Relaxed structures: NbCo3

A uniaxial stress strained NbCo3 along [001]. Positive strain is tensile. The atoms and the rest of the lattice relaxed, so that the only stress is the imposed one.

NbCo3 (Pm-3m), relaxed in N12 (VASP):
{"group": "Pm-3m", "cell": {"a": 3.591}, "sites": [["Co", "3c", 0, 0.5, 0.5], ["Nb", "1a", 0, 0, 0]]}

NbCo3 (Pm-3m), -1.6% uniaxial strain along [001], relaxed in r2SCAN (VASP):
{"group": "P4/mmm", "cell": {"a": 3.62, "c": 3.543}, "sites": [["Co", "1c", 0.5, 0.5, 0], ["Co", "2e", 0, 0.5, 0.5], ["Nb", "1a", 0, 0, 0]]}

NbCo3 (Pm-3m), -1.6% uniaxial strain along [001], relaxed in PBEsol (Quantum ESPRESSO):
{"group": "P4/mmm", "cell": {"a": 3.604, "c": 3.528}, "sites": [["Co", "1c", 0.5, 0.5, 0], ["Co", "2e", 0, 0.5, 0.5], ["Nb", "1a", 0, 0, 0]]}

NbCo3 (Pm-3m), -1.6% uniaxial strain along [001], relaxed in N12 (VASP):
{"group": "P4/mmm", "cell": {"a": 3.611, "c": 3.534}, "sites": [["Co", "1c", 0.5, 0.5, 0], ["Co", "2e", 0, 0.5, 0.5], ["Nb", "1a", 0, 0, 0]]}

NbCo3 (Pm-3m), -0.8% uniaxial strain along [001], relaxed in r2SCAN (VASP):
{"group": "P4/mmm", "cell": {"a": 3.61, "c": 3.572}, "sites": [["Co", "1c", 0.5, 0.5, 0], ["Co", "2e", 0, 0.5, 0.5], ["Nb", "1a", 0, 0, 0]]}

NbCo3 (Pm-3m), -0.8% uniaxial strain along [001], relaxed in PBEsol (Quantum ESPRESSO):
{"group": "P4/mmm", "cell": {"a": 3.594, "c": 3.556}, "sites": [["Co", "1c", 0.5, 0.5, 0], ["Co", "2e", 0, 0.5, 0.5], ["Nb", "1a", 0, 0, 0]]}

NbCo3 (Pm-3m), -0.8% uniaxial strain along [001], relaxed in N12 (VASP):
{"group": "P4/mmm", "cell": {"a": 3.601, "c": 3.563}, "sites": [["Co", "1c", 0.5, 0.5, 0], ["Co", "2e", 0, 0.5, 0.5], ["Nb", "1a", 0, 0, 0]]}

NbCo3 (Pm-3m), +0.8% uniaxial strain along [001], relaxed in r2SCAN (VASP):
{"group": "P4/mmm", "cell": {"a": 3.592, "c": 3.63}, "sites": [["Co", "1c", 0.5, 0.5, 0], ["Co", "2e", 0, 0.5, 0.5], ["Nb", "1a", 0, 0, 0]]}

NbCo3 (Pm-3m), +0.8% uniaxial strain along [001], relaxed in PBEsol (Quantum ESPRESSO):
{"group": "P4/mmm", "cell": {"a": 3.576, "c": 3.614}, "sites": [["Co", "1c", 0.5, 0.5, 0], ["Co", "2e", 0, 0.5, 0.5], ["Nb", "1a", 0, 0, 0]]}

NbCo3 (Pm-3m), +0.8% uniaxial strain along [001], relaxed in N12 (VASP):
{"group": "P4/mmm", "cell": {"a": 3.582, "c": 3.62}, "sites": [["Co", "1c", 0.5, 0.5, 0], ["Co", "2e", 0, 0.5, 0.5], ["Nb", "1a", 0, 0, 0]]}

NbCo3 (Pm-3m), +1.6% uniaxial strain along [001], relaxed in r2SCAN (VASP):
{"group": "P4/mmm", "cell": {"a": 3.583, "c": 3.658}, "sites": [["Co", "1c", 0.5, 0.5, 0], ["Co", "2e", 0, 0.5, 0.5], ["Nb", "1a", 0, 0, 0]]}

NbCo3 (Pm-3m), +1.6% uniaxial strain along [001], relaxed in PBEsol (Quantum ESPRESSO):
{"group": "P4/mmm", "cell": {"a": 3.567, "c": 3.642}, "sites": [["Co", "1c", 0.5, 0.5, 0], ["Co", "2e", 0, 0.5, 0.5], ["Nb", "1a", 0, 0, 0]]}

NbCo3 (Pm-3m), +1.6% uniaxial strain along [001], relaxed in N12 (VASP):
{"group": "P4/mmm", "cell": {"a": 3.573, "c": 3.649}, "sites": [["Co", "1c", 0.5, 0.5, 0], ["Co", "2e", 0, 0.5, 0.5], ["Nb", "1a", 0, 0, 0]]}

NbCo3 (Pm-3m), +1.6% uniaxial strain along [001], other dimensions held, relaxed in r2SCAN (VASP):
{"group": "P4/mmm", "cell": {"a": 3.601, "c": 3.658}, "sites": [["Co", "1c", 0.5, 0.5, 0], ["Co", "2e", 0, 0.5, 0.5], ["Nb", "1a", 0, 0, 0]]}

NbCo3 (Pm-3m), +1.6% uniaxial strain along [001], other dimensions held, relaxed in PBEsol (Quantum ESPRESSO):
{"group": "P4/mmm", "cell": {"a": 3.585, "c": 3.642}, "sites": [["Co", "1c", 0.5, 0.5, 0], ["Co", "2e", 0, 0.5, 0.5], ["Nb", "1a", 0, 0, 0]]}

NbCo3 (Pm-3m), +1.6% uniaxial strain along [001], other dimensions held, relaxed in N12 (VASP):
{"group": "P4/mmm", "cell": {"a": 3.591, "c": 3.649}, "sites": [["Co", "1c", 0.5, 0.5, 0], ["Co", "2e", 0, 0.5, 0.5], ["Nb", "1a", 0, 0, 0]]}
